Relaxed structures: MgPd4Zn3

The amount of Pb in MgPd4Zn3 was varied, by putting it in place of one Mg atom in cells of 64 and 32 atoms. In each cell the atoms and the lattice relaxed.

MgPd4Zn3 (P4/mmm), relaxed in r2SCAN+SOC:
{"group": "P4/mmm", "cell": {"a": 4.117, "c": 6.743}, "sites": [["Mg", "1a", 0, 0, 0], ["Pd", "4i", 0, 0.5, 0.2572], ["Zn", "1b", 0, 0, 0.5], ["Zn", "1c", 0.5, 0.5, 0], ["Zn", "1d", 0.5, 0.5, 0.5]]}

MgPd4Zn3 (P4/mmm), relaxed in HSE12:
{"group": "P4/mmm", "cell": {"a": 4.147, "c": 6.734}, "sites": [["Mg", "1a", 0, 0, 0], ["Pd", "4i", 0, 0.5, 0.2557], ["Zn", "1b", 0, 0, 0.5], ["Zn", "1c", 0.5, 0.5, 0], ["Zn", "1d", 0.5, 0.5, 0.5]]}

Pb substituting for Mg in MgPd4Zn3 (P4/mmm), 12.5% Pb, relaxed in r2SCAN:
{"group": "I4/mmm", "cell": {"a": 11.674, "c": 13.565}, "sites": [["Mg", "2b", 0, 0, 0.5], ["Mg", "4c", 0, 0.5, 0], ["Mg", "8h", 0.2487, 0.2487, 0], ["Pb", "2a", 0, 0, 0], ["Pd", "16m", 0.1258, 0.1258, 0.3732], ["Pd", "16m", 0.126, 0.126, 0.1343], ["Pd", "32o", 0.1246, 0.3747, 0.1287], ["Zn", "4d", 0, 0.5, 0.25], ["Zn", "4e", 0, 0, 0.2571], ["Zn", "8f", 0.25, 0.25, 0.25], ["Zn", "8i", 0, 0.2557, 0], ["Zn", "8j", 0, 0.251, 0.5], ["Zn", "16n", 0, 0.2513, 0.2523]]}

Pb substituting for Mg in MgPd4Zn3 (P4/mmm), 12.5% Pb, relaxed in PBEsol:
{"group": "I4/mmm", "cell": {"a": 11.57, "c": 13.598}, "sites": [["Mg", "2b", 0, 0, 0.5], ["Mg", "4c", 0, 0.5, 0], ["Mg", "8h", 0.249, 0.249, 0], ["Pb", "2a", 0, 0, 0], ["Pd", "16m", 0.1256, 0.1256, 0.3725], ["Pd", "16m", 0.1259, 0.1259, 0.1337], ["Pd", "32o", 0.1246, 0.3748, 0.129], ["Zn", "4d", 0, 0.5, 0.25], ["Zn", "4e", 0, 0, 0.256], ["Zn", "8f", 0.25, 0.25, 0.25], ["Zn", "8i", 0, 0.2558, 0], ["Zn", "8j", 0, 0.2508, 0.5], ["Zn", "16n", 0, 0.2512, 0.252]]}

Pb substituting for Mg in MgPd4Zn3 (P4/mmm), 12.5% Pb, relaxed in r2SCAN+SOC:
{"group": "I4/mmm", "cell": {"a": 11.673, "c": 13.562}, "sites": [["Mg", "2b", 0, 0, 0.5], ["Mg", "4c", 0, 0.5, 0], ["Mg", "8h", 0.2487, 0.2487, 0], ["Pb", "2a", 0, 0, 0], ["Pd", "16m", 0.1257, 0.1257, 0.3732], ["Pd", "16m", 0.1259, 0.1259, 0.1342], ["Pd", "32o", 0.1246, 0.3747, 0.1287], ["Zn", "4d", 0, 0.5, 0.25], ["Zn", "4e", 0, 0, 0.257], ["Zn", "8f", 0.25, 0.25, 0.25], ["Zn", "8i", 0, 0.2557, 0], ["Zn", "8j", 0, 0.251, 0.5], ["Zn", "16n", 0, 0.2513, 0.2522]]}

Pb substituting for Mg in MgPd4Zn3 (P4/mmm), 25% Pb, relaxed in r2SCAN:
{"group": "I4/mmm", "cell": {"a": 8.197, "c": 13.912}, "sites": [["Mg", "2b", 0, 0, 0.5], ["Mg", "4c", 0, 0.5, 0], ["Pb", "2a", 0, 0, 0], ["Pd", "16n", 0, 0.2504, 0.3709], ["Pd", "16n", 0, 0.2525, 0.1326], ["Zn", "4d", 0, 0.5, 0.25], ["Zn", "4e", 0, 0, 0.254], ["Zn", "8f", 0.25, 0.25, 0.25], ["Zn", "8h", 0.243, 0.243, 0.5]]}

Pb substituting for Mg in MgPd4Zn3 (P4/mmm), 25% Pb, relaxed in PBEsol:
{"group": "I4/mmm", "cell": {"a": 8.132, "c": 13.899}, "sites": [["Mg", "2b", 0, 0, 0.5], ["Mg", "4c", 0, 0.5, 0], ["Pb", "2a", 0, 0, 0], ["Pd", "16n", 0, 0.2503, 0.3706], ["Pd", "16n", 0, 0.2523, 0.1322], ["Zn", "4d", 0, 0.5, 0.25], ["Zn", "4e", 0, 0, 0.2534], ["Zn", "8f", 0.25, 0.25, 0.25], ["Zn", "8h", 0.2431, 0.2431, 0.5]]}

Pb substituting for Mg in MgPd4Zn3 (P4/mmm), 25% Pb, relaxed in r2SCAN+SOC:
{"group": "I4/mmm", "cell": {"a": 8.196, "c": 13.903}, "sites": [["Mg", "2b", 0, 0, 0.5], ["Mg", "4c", 0, 0.5, 0], ["Pb", "2a", 0, 0, 0], ["Pd", "16n", 0, 0.2505, 0.3709], ["Pd", "16n", 0, 0.2523, 0.1325], ["Zn", "4d", 0, 0.5, 0.25], ["Zn", "4e", 0, 0, 0.2541], ["Zn", "8f", 0.25, 0.25, 0.25], ["Zn", "8h", 0.243, 0.243, 0.5]]}

Pb substituting for Mg in MgPd4Zn3 (P4/mmm), 25% Pb, relaxed in HSE06:
{"group": "I4/mmm", "cell": {"a": 8.25, "c": 13.919}, "sites": [["Mg", "2b", 0, 0, 0.5], ["Mg", "4c", 0, 0.5, 0], ["Pb", "2a", 0, 0, 0], ["Pd", "16n", 0, 0.2505, 0.3717], ["Pd", "16n", 0, 0.2521, 0.1316], ["Zn", "4d", 0, 0.5, 0.25], ["Zn", "4e", 0, 0, 0.2541], ["Zn", "8f", 0.25, 0.25, 0.25], ["Zn", "8h", 0.244, 0.244, 0.5]]}

Pb substituting for Mg in MgPd4Zn3 (P4/mmm), 25% Pb, relaxed in HSE12:
{"group": "I4/mmm", "cell": {"a": 8.256, "c": 13.863}, "sites": [["Mg", "2b", 0, 0, 0.5], ["Mg", "4c", 0, 0.5, 0], ["Pb", "2a", 0, 0, 0], ["Pd", "16n", 0, 0.2505, 0.3718], ["Pd", "16n", 0, 0.252, 0.1315], ["Zn", "4d", 0, 0.5, 0.25], ["Zn", "4e", 0, 0, 0.2542], ["Zn", "8f", 0.25, 0.25, 0.25], ["Zn", "8h", 0.2443, 0.2443, 0.5]]}
